Relaxed structures: Na

In pure Na, every Na atom was replaced by K, Rb or Ba. Each began in the structure of Na, and the atoms and the lattice relaxed within its symmetry.

Na (Im-3m), relaxed in PBEsol+SOC (VASP):
{"group": "Im-3m", "cell": {"a": 4.17}, "sites": [["Na", "2a", 0, 0, 0]]}

K (Im-3m), relaxed in PBEsol+SOC (VASP):
{"group": "Im-3m", "cell": {"a": 5.212}, "sites": [["K", "2a", 0, 0, 0]]}

Rb (Im-3m), relaxed in PBEsol+SOC (VASP):
{"group": "Im-3m", "cell": {"a": 5.565}, "sites": [["Rb", "2a", 0, 0, 0]]}

Ba (Im-3m), relaxed in PBEsol+SOC (VASP):
{"group": "Im-3m", "cell": {"a": 4.877}, "sites": [["Ba", "2a", 0, 0, 0]]}

Ba (Im-3m), relaxed in LDA (SIESTA):
{"group": "Im-3m", "cell": {"a": 4.633}, "sites": [["Ba", "2a", 0, 0, 0]]}
